Relaxed structures: Cr

In pure Cr, every Cr atom was replaced by Mn, Fe, Mo or W. Each began in the structure of Cr, and the atoms and the lattice relaxed within its symmetry.

Mn (Im-3m), unstable to distortion according to a learned potential, relaxed in PBEsol (VASP):
{"group": "Im-3m", "cell": {"a": 2.748}, "sites": [["Mn", "2a", 0, 0, 0]]}

Mn (Im-3m), unstable to distortion according to a learned potential, relaxed in PBE (our DFT code):
{"group": "Im-3m", "cell": {"a": 2.783}, "sites": [["Mn", "2a", 0, 0, 0]]}
